Relaxed structures: MgHfTiO5

In MgHfTiO5, a fraction x of the Mg atoms was replaced by Cd. Every composition used one cell of 16 atoms with 2 of these sites, and the atoms and the lattice relaxed.

MgCdHf2Ti2O10 (Cm), relaxed in PBEsol (VASP):
{"group": "Cm", "cell": {"a": 10.143, "b": 3.849, "c": 10.45, "beta": 90.4}, "sites": [["Cd", "2a", 0.1887, 0, 0.7468], ["Hf", "2a", 0.1324, 0, 0.4249], ["Hf", "2a", 0.3633, 0.5, 0.9401], ["Mg", "2a", 0.307, 0.5, 0.2448], ["O", "2a", 0.0349, 0, 0.6018], ["O", "2a", 0.0535, 0, 0.9035], ["O", "2a", 0.1877, 0.5, 0.0711], ["O", "2a", 0.1889, 0.5, 0.4332], ["O", "2a", 0.2208, 0, 0.2458], ["O", "2a", 0.3043, 0.5, 0.7463], ["O", "2a", 0.3088, 0, 0.9568], ["O", "2a", 0.3112, 0, 0.5505], ["O", "2a", 0.4406, 0.5, 0.3856], ["O", "2a", 0.4611, 0.5, 0.1209], ["Ti", "2a", 0.1328, 0, 0.073], ["Ti", "2a", 0.3639, 0.5, 0.5548]]}

CdHfTiO5 (Cmc21), relaxed in PBEsol (VASP):
{"group": "Cmc2_1", "cell": {"a": 3.841, "b": 10.336, "c": 10.706}, "sites": [["Cd", "4a", 0, 0.1896, 0.2546], ["Hf", "4a", 0, 0.1346, 0.5663], ["O", "4a", 0, 0.0362, 0.3933], ["O", "4a", 0, 0.0538, 0.1025], ["O", "4a", 0, 0.194, 0.7533], ["O", "4a", 0, 0.3098, 0.0476], ["O", "4a", 0, 0.3147, 0.4446], ["Ti", "4a", 0, 0.1324, 0.9378]]}
